Relaxed structures: MgZn5O6

One point defect at a time was put into MgZn5O6: O vacancy (site 1 of 6); O vacancy (site 2 of 6); H interstitial. The perfect cell has 36 atoms. Its lattice was held, and the atoms relaxed.

A neutral O vacancy (site 1 of 6) in MgZn5O6 (P3m1), 36-atom cell, relaxed in r2SCAN (VASP):
{"group": "P31m", "cell": {"a": 5.623, "c": 15.596}, "sites": [["Mg", "3c", 0, 0.3356, 0.328], ["O", "1a", 0, 0, 0.6259], ["O", "1a", 0, 0, 0.9593], ["O", "2b", "1/3", "2/3", 0.2941], ["O", "2b", "1/3", "2/3", 0.6231], ["O", "2b", "1/3", "2/3", 0.9633], ["O", "3c", 0, 0.3246, 0.1307], ["O", "3c", 0, 0.3303, 0.4543], ["O", "3c", 0, 0.3353, 0.7931], ["Zn", "1a", 0, 0, 0.1887], ["Zn", "1a", 0, 0, 0.4994], ["Zn", "1a", 0, 0, 0.8325], ["Zn", "2b", "1/3", "2/3", 0.1653], ["Zn", "2b", "1/3", "2/3", 0.4959], ["Zn", "2b", "1/3", "2/3", 0.836], ["Zn", "3c", 0, 0.3284, 0.0035], ["Zn", "3c", 0, 0.3358, 0.6659]]}

A neutral O vacancy (site 1 of 6) in MgZn5O6 (P3m1), 36-atom cell, relaxed in PBEsol (VASP):
{"group": "P31m", "cell": {"a": 5.623, "c": 15.591}, "sites": [["Mg", "3c", 0, 0.3346, 0.3281], ["O", "1a", 0, 0, 0.6256], ["O", "1a", 0, 0, 0.9595], ["O", "2b", "1/3", "2/3", 0.2938], ["O", "2b", "1/3", "2/3", 0.624], ["O", "2b", "1/3", "2/3", 0.9628], ["O", "3c", 0, 0.325, 0.1305], ["O", "3c", 0, 0.331, 0.4551], ["O", "3c", 0, 0.3349, 0.7931], ["Zn", "1a", 0, 0, 0.1869], ["Zn", "1a", 0, 0, 0.499], ["Zn", "1a", 0, 0, 0.8327], ["Zn", "2b", "1/3", "2/3", 0.1653], ["Zn", "2b", "1/3", "2/3", 0.497], ["Zn", "2b", "1/3", "2/3", 0.8354], ["Zn", "3c", 0, 0.3291, 0.003], ["Zn", "3c", 0, 0.3346, 0.666]]}

A neutral O vacancy (site 2 of 6) in MgZn5O6 (P3m1), 36-atom cell, relaxed in r2SCAN (VASP):
{"group": "P31m", "cell": {"a": 5.623, "c": 15.596}, "sites": [["Mg", "1a", 0, 0, 0.3322], ["Mg", "2b", "1/3", "2/3", 0.3247], ["O", "1a", 0, 0, 0.4586], ["O", "1a", 0, 0, 0.7929], ["O", "2b", "1/3", "2/3", 0.1302], ["O", "2b", "1/3", "2/3", 0.4533], ["O", "2b", "1/3", "2/3", 0.7971], ["O", "3c", 0, 0.6643, 0.6261], ["O", "3c", 0, 0.6725, 0.2893], ["O", "3c", 0, 0.6756, 0.9652], ["Zn", "1a", 0, 0, 0.0199], ["Zn", "1a", 0, 0, 0.6651], ["Zn", "2b", "1/3", "2/3", 0.0021], ["Zn", "2b", "1/3", "2/3", 0.6689], ["Zn", "3c", 0, 0.6628, 0.4982], ["Zn", "3c", 0, 0.6713, 0.837], ["Zn", "3c", 0, 0.6972, 0.162]]}

A neutral O vacancy (site 2 of 6) in MgZn5O6 (P3m1), 36-atom cell, relaxed in PBEsol (VASP):
{"group": "P31m", "cell": {"a": 5.623, "c": 15.591}, "sites": [["Mg", "1a", 0, 0, 0.3322], ["Mg", "2b", "1/3", "2/3", 0.3243], ["O", "1a", 0, 0, 0.459], ["O", "1a", 0, 0, 0.7931], ["O", "2b", "1/3", "2/3", 0.1303], ["O", "2b", "1/3", "2/3", 0.4535], ["O", "2b", "1/3", "2/3", 0.7971], ["O", "3c", 0, 0.6644, 0.626], ["O", "3c", 0, 0.6728, 0.2888], ["O", "3c", 0, 0.6758, 0.9655], ["Zn", "1a", 0, 0, 0.0203], ["Zn", "1a", 0, 0, 0.6652], ["Zn", "2b", "1/3", "2/3", 0.0022], ["Zn", "2b", "1/3", "2/3", 0.6687], ["Zn", "3c", 0, 0.6631, 0.4981], ["Zn", "3c", 0, 0.6711, 0.8373], ["Zn", "3c", 0, 0.6985, 0.1618]]}

A neutral H interstitial in MgZn5O6 (P3m1), 36-atom cell, relaxed in r2SCAN (VASP):
37
Lattice="0 -5.6227 0 4.8694 2.8113 0 0 0 15.5961" pbc="T T T"
Zn 3.227 -3.756 0.005
Zn 1.621 -0.917 0.005
O 0.044 -3.774 1.994
O 1.644 -0.925 2.004
O 3.246 1.85 2.004
Zn 0.022 -1.891 2.515
Zn 3.272 -1.885 2.515
Zn 1.644 0.925 2.619
O 0.023 -1.892 4.498
O 3.273 -1.886 4.498
O 1.647 0.923 4.682
Mg 1.646 -1.02 5.034
Mg 4.837 -0.918 5.048
Mg 3.329 1.895 5.034
O 1.645 -1.004 7.022
O 4.862 -0.933 7.039
Zn 1.662 0.914 7.047
O 3.315 1.889 7.022
Zn 0.021 -1.888 7.738
Zn 3.268 -1.886 7.738
H 1.522 -4.627 9.038
O 3.226 -1.861 9.715
O 4.848 0.948 9.715
O 1.585 -4.664 10.009
Zn 3.327 -3.677 10.455
Zn 1.601 -1.043 10.455
Zn 4.726 -0.855 10.485
O 3.232 -3.727 12.403
O 1.598 -0.935 12.403
O 4.827 -0.913 12.426
Zn 1.598 -4.671 12.997
Zn 3.214 -1.863 13.063
Zn 4.843 0.96 13.063
O 1.622 -4.685 14.973
O 3.242 -1.874 15.033
O 4.867 0.941 15.033
Zn 0.013 -3.756 15.592

A neutral H interstitial in MgZn5O6 (P3m1), 36-atom cell, relaxed in PBEsol (VASP):
37
Lattice="0 -5.6231 0 4.8698 2.8116 0 0 0 15.5906" pbc="T T T"
Zn 3.23 -3.757 0.006
Zn 1.622 -0.919 0.006
O 0.03 -3.766 1.991
O 1.63 -0.915 1.999
O 3.23 1.857 1.999
Zn 0.007 -1.881 2.504
Zn 3.255 -1.877 2.504
Zn 1.628 0.934 2.615
O 0.011 -1.884 4.483
O 3.261 -1.879 4.483
O 1.635 0.93 4.677
Mg 1.635 -1.015 5.028
Mg 4.822 -0.91 5.041
Mg 3.319 1.903 5.028
O 1.637 -0.998 7.03
O 4.85 -0.926 7.045
Zn 1.648 0.923 7.03
O 3.306 1.893 7.03
Zn 0.014 -1.882 7.746
Zn 3.26 -1.882 7.746
H 1.562 -4.651 9.016
O 3.235 -1.867 9.719
O 4.857 0.943 9.719
O 1.6 -4.673 10.003
Zn 3.335 -3.683 10.458
Zn 1.611 -1.047 10.458
Zn 4.743 -0.864 10.48
O 3.249 -3.737 12.405
O 1.615 -0.945 12.405
O 4.847 -0.924 12.421
Zn 1.616 -4.682 13
Zn 3.234 -1.872 13.062
Zn 4.861 0.947 13.062
O 3.244 -1.875 15.03
O 1.624 0.937 14.972
O 4.869 0.94 15.03
Zn 0.014 -3.757 15.589
